Relaxed structures: LaIrNi

In LaIrNi, every Ni atom was replaced by Cu, Rh or Pt. Each began in the structure of LaIrNi, and the atoms and the lattice relaxed within its symmetry.

LaIrNi (Imma), relaxed in PBEsol (our DFT code):
{"group": "Imma", "cell": {"a": 5.158, "b": 5.42, "c": 7.35}, "sites": [["Ir", "4a", 0, 0, 0], ["La", "4e", 0, 0.25, 0.3772], ["Ni", "4d", 0.25, 0.25, 0.75]]}

LaIrNi (Imma), relaxed in LDA (VASP):
{"group": "Imma", "cell": {"a": 5.123, "b": 5.402, "c": 7.277}, "sites": [["Ir", "4a", 0, 0, 0], ["La", "4e", 0, 0.25, 0.3778], ["Ni", "4d", 0.25, 0.25, 0.75]]}

LaIrNi (Imma), relaxed in r2SCAN+rVV10 (our DFT code):
{"group": "Imma", "cell": {"a": 5.17, "b": 5.468, "c": 7.375}, "sites": [["Ir", "4a", 0, 0, 0], ["La", "4e", 0, 0.25, 0.3784], ["Ni", "4d", 0.25, 0.25, 0.75]]}

LaIrNi (Imma), relaxed in HSE06 (our DFT code):
{"group": "Imma", "cell": {"a": 5.192, "b": 5.467, "c": 7.382}, "sites": [["Ir", "4a", 0, 0, 0], ["La", "4e", 0, 0.25, 0.3783], ["Ni", "4d", 0.25, 0.25, 0.75]]}

LaIrNi (Imma), relaxed in HSEsol (our DFT code):
{"group": "Imma", "cell": {"a": 5.147, "b": 5.418, "c": 7.301}, "sites": [["Ir", "4a", 0, 0, 0], ["La", "4e", 0, 0.25, 0.3785], ["Ni", "4d", 0.25, 0.25, 0.75]]}

LaIrCu (Imma), relaxed in LDA (VASP):
{"group": "Imma", "cell": {"a": 4.962, "b": 5.575, "c": 7.559}, "sites": [["Cu", "4c", 0.25, 0.25, 0.25], ["Ir", "4a", 0, 0, 0], ["La", "4e", 0, 0.25, 0.6272]]}

LaIrCu (Imma), relaxed in r2SCAN+rVV10 (our DFT code):
{"group": "Imma", "cell": {"a": 5.01, "b": 5.648, "c": 7.666}, "sites": [["Cu", "4c", 0.25, 0.25, 0.25], ["Ir", "4a", 0, 0, 0], ["La", "4e", 0, 0.25, 0.6258]]}

LaIrCu (Imma), relaxed in HSEsol (our DFT code):
{"group": "Imma", "cell": {"a": 4.912, "b": 5.654, "c": 7.728}, "sites": [["Cu", "4c", 0.25, 0.25, 0.25], ["Ir", "4a", 0, 0, 0], ["La", "4e", 0, 0.25, 0.625]]}

LaIrRh (Imma), relaxed in PBEsol (our DFT code):
{"group": "Imma", "cell": {"a": 5.359, "b": 5.387, "c": 7.63}, "sites": [["Ir", "4d", 0.25, 0.25, 0.75], ["La", "4e", 0, 0.25, 0.3757], ["Rh", "4a", 0, 0, 0]]}

LaIrRh (Imma), relaxed in LDA (VASP):
{"group": "Imma", "cell": {"a": 5.341, "b": 5.348, "c": 7.581}, "sites": [["Ir", "4d", 0.25, 0.25, 0.75], ["La", "4e", 0, 0.25, 0.1245], ["Rh", "4b", 0, 0, 0.5]]}

LaIrRh (Imma), relaxed in r2SCAN+rVV10 (our DFT code):
{"group": "Imma", "cell": {"a": 5.385, "b": 5.411, "c": 7.67}, "sites": [["Ir", "4d", 0.25, 0.25, 0.75], ["La", "4e", 0, 0.25, 0.3757], ["Rh", "4a", 0, 0, 0]]}

LaIrRh (Imma), relaxed in HSE06 (our DFT code):
{"group": "Imma", "cell": {"a": 5.386, "b": 5.403, "c": 7.674}, "sites": [["Ir", "4d", 0.25, 0.25, 0.75], ["La", "4e", 0, 0.25, 0.1239], ["Rh", "4b", 0, 0, 0.5]]}

LaIrRh (Imma), relaxed in HSEsol (our DFT code):
{"group": "Imma", "cell": {"a": 5.344, "b": 5.357, "c": 7.606}, "sites": [["Ir", "4d", 0.25, 0.25, 0.75], ["La", "4e", 0, 0.25, 0.1241], ["Rh", "4b", 0, 0, 0.5]]}

LaIrPt (Imma), relaxed in LDA (VASP):
{"group": "Imma", "cell": {"a": 5.372, "b": 5.431, "c": 7.663}, "sites": [["Ir", "4a", 0, 0, 0], ["La", "4e", 0, 0.25, 0.6268], ["Pt", "4c", 0.25, 0.25, 0.25]]}

LaIrPt (Imma), relaxed in r2SCAN+rVV10 (our DFT code):
{"group": "Imma", "cell": {"a": 5.424, "b": 5.48, "c": 7.737}, "sites": [["Ir", "4a", 0, 0, 0], ["La", "4e", 0, 0.25, 0.6269], ["Pt", "4c", 0.25, 0.25, 0.25]]}

LaIrPt (Imma), relaxed in HSE06 (our DFT code):
{"group": "Imma", "cell": {"a": 5.425, "b": 5.482, "c": 7.745}, "sites": [["Ir", "4a", 0, 0, 0], ["La", "4e", 0, 0.25, 0.6266], ["Pt", "4c", 0.25, 0.25, 0.25]]}

LaIrPt (Imma), relaxed in HSEsol (our DFT code):
{"group": "Imma", "cell": {"a": 5.379, "b": 5.441, "c": 7.682}, "sites": [["Ir", "4a", 0, 0, 0], ["La", "4e", 0, 0.25, 0.6266], ["Pt", "4c", 0.25, 0.25, 0.25]]}

LaIrPt (Imma), held on the lattice of LaIrNi, relaxed in r2SCAN (our DFT code):
{"group": "Imma", "cell": {"a": 5.192, "b": 5.491, "c": 7.41}, "sites": [["Ir", "4a", 0, 0, 0], ["La", "4e", 0, 0.25, 0.3736], ["Pt", "4d", 0.25, 0.25, 0.75]]}

LaIrPt (Imma), held on the lattice of LaIrNi, relaxed in PBEsol (our DFT code):
{"group": "Imma", "cell": {"a": 5.158, "b": 5.42, "c": 7.35}, "sites": [["Ir", "4a", 0, 0, 0], ["La", "4e", 0, 0.25, 0.3731], ["Pt", "4d", 0.25, 0.25, 0.75]]}

LaIrPt (Imma), held on the lattice of LaIrNi, relaxed in LDA (VASP):
{"group": "Imma", "cell": {"a": 5.123, "b": 5.402, "c": 7.277}, "sites": [["Ir", "4a", 0, 0, 0], ["La", "4e", 0, 0.25, 0.3727], ["Pt", "4d", 0.25, 0.25, 0.75]]}

LaIrPt (Imma), held on the lattice of LaIrNi, relaxed in r2SCAN+rVV10 (our DFT code):
{"group": "Imma", "cell": {"a": 5.17, "b": 5.468, "c": 7.375}, "sites": [["Ir", "4a", 0, 0, 0], ["La", "4e", 0, 0.25, 0.3734], ["Pt", "4d", 0.25, 0.25, 0.75]]}

LaIrPt (Imma), held on the lattice of LaIrNi, relaxed in HSE06 (our DFT code):
{"group": "Imma", "cell": {"a": 5.192, "b": 5.467, "c": 7.382}, "sites": [["Ir", "4a", 0, 0, 0], ["La", "4e", 0, 0.25, 0.3741], ["Pt", "4d", 0.25, 0.25, 0.75]]}

LaIrPt (Imma), held on the lattice of LaIrNi, relaxed in HSEsol (our DFT code):
{"group": "Imma", "cell": {"a": 5.147, "b": 5.418, "c": 7.301}, "sites": [["Ir", "4a", 0, 0, 0], ["La", "4e", 0, 0.25, 0.3739], ["Pt", "4d", 0.25, 0.25, 0.75]]}
